Relaxed structures: TaNb3N4

In TaNb3N4 at 1.5 GPa, every Nb atom was replaced by V, Mo or Hf. Each began in the structure of TaNb3N4, and the atoms and the lattice relaxed at 1.5 GPa within its symmetry.

TaNb3N4 (R-3m), at 1.5 GPa, relaxed in r2SCAN:
{"group": "R-3m", "cell": {"a": 3.105, "c": 30.648}, "sites": [["N", "6c", 0, 0, 0.1268], ["N", "6c", 0, 0, 0.375], ["Nb", "3a", 0, 0, 0], ["Nb", "6c", 0, 0, 0.2499], ["Ta", "3b", 0, 0, 0.5]]}

TaV3N4 (R-3m), at 1.5 GPa, relaxed in r2SCAN:
{"group": "R-3m", "cell": {"a": 2.95, "c": 29.047}, "sites": [["N", "6c", 0, 0, 0.1208], ["N", "6c", 0, 0, 0.3733], ["Ta", "3b", 0, 0, 0.5], ["V", "3a", 0, 0, 0], ["V", "6c", 0, 0, 0.2536]]}

TaV3N4 (R-3m), at 1.5 GPa, relaxed in PBEsol:
{"group": "R-3m", "cell": {"a": 2.933, "c": 28.839}, "sites": [["N", "6c", 0, 0, 0.1204], ["N", "6c", 0, 0, 0.3733], ["Ta", "3b", 0, 0, 0.5], ["V", "3a", 0, 0, 0], ["V", "6c", 0, 0, 0.2536]]}

TaMo3N4 (R-3m), at 1.5 GPa, relaxed in r2SCAN:
{"group": "R-3m", "cell": {"a": 3.068, "c": 30.101}, "sites": [["Mo", "3a", 0, 0, 0], ["Mo", "6c", 0, 0, 0.2478], ["N", "6c", 0, 0, 0.1269], ["N", "6c", 0, 0, 0.3755], ["Ta", "3b", 0, 0, 0.5]]}

TaMo3N4 (R-3m), at 1.5 GPa, relaxed in PBEsol:
{"group": "R-3m", "cell": {"a": 3.055, "c": 29.73}, "sites": [["Mo", "3a", 0, 0, 0], ["Mo", "6c", 0, 0, 0.2487], ["N", "6c", 0, 0, 0.1258], ["N", "6c", 0, 0, 0.3752], ["Ta", "3b", 0, 0, 0.5]]}

TaHf3N4 (R-3m), at 1.5 GPa, relaxed in PBEsol:
{"group": "R-3m", "cell": {"a": 3.159, "c": 30.816}, "sites": [["Hf", "3a", 0, 0, 0], ["Hf", "6c", 0, 0, 0.2486], ["N", "6c", 0, 0, 0.1264], ["N", "6c", 0, 0, 0.3759], ["Ta", "3b", 0, 0, 0.5]]}
